Computed properties of Be2ZnCdSe4 (Pc)

Be2ZnCdSe4 was modelled from BeZnSe2 (Pna21) by replacing 50% of the Zn by Cd in an ordered pattern.

How was it computed?
Structure relaxed by r2SCAN in our DFT code. Also run on that structure: the hybrid HSE06 (our DFT code). Relaxed separately: PBEsol (our DFT code).

Computing times, on virtual CPUs of a shared Intel Xeon server
Method | k-points | One run
r2SCAN (our DFT code) | 4×3×4 | 1.8 min on 2 CPUs
PBEsol (our DFT code) | 4×3×4 | 2 min on 1 CPU
r2SCAN+D3(BJ) (our DFT code) | 4×3×4 | 2.3 min on 1 CPU
OFR2 (VASP) | 4×3×4 | not given
HSE06 (our DFT code) | 2×2×2 | 90 s on 1 CPU
B3LYP (VASP) | 2×2×2 | not given
One run is the wall time to compute the 16-atom cell from scratch, at fixed geometry with those k-points, plus any analysis of its bands, orbitals and charges, which differs between methods.

Where are the atoms?
The crystal is monoclinic (Pc). Its primitive cell in extended XYZ format, in Å:
16
Lattice="6.693 0 0 0 7.8368 -0.0044 0 -0.0036 6.4038" pbc="T T T"
Be 0.468 4.901 0.007
Be 6.16 2.931 3.212
Be 2.879 0.981 3.211
Be 3.88 6.851 0.008
Cd 0.591 0.965 6.392
Cd 2.756 4.886 3.188
Zn 6.099 6.869 3.204
Zn 3.941 2.952 0.004
Se 0.31 4.783 4.161
Se 6.185 3.144 0.964
Se 3.036 0.867 0.961
Se 3.855 7.061 4.164
Se 0.684 1.09 3.764
Se 5.99 6.651 0.755
Se 2.662 5.01 0.56
Se 4.05 2.73 3.959

What does the calculation predict?
Property | r2SCAN | HSE06 | PBEsol
Band gap (eV) | 2.74 | 3.20 | 2.15
Formation energy (eV/atom) | −0.847 | n/a | −0.690
Volume per atom (Å³) | 20.99 | n/a | 20.54
Mean static permittivity | 9.0 | n/a | 9.5
Harmonic-mean electron mass (m_e) | 0.197 | n/a | n/a

In r2SCAN the gap is direct; the valence edge is mainly Se p.

What is known of its stability?
At 0 K, r2SCAN finds no imaginary vibration at the zone centre. Its r2SCAN energy of mixing from BeZnSe2 and BeCdSe2 in the Pna21 structure is +6 meV/atom.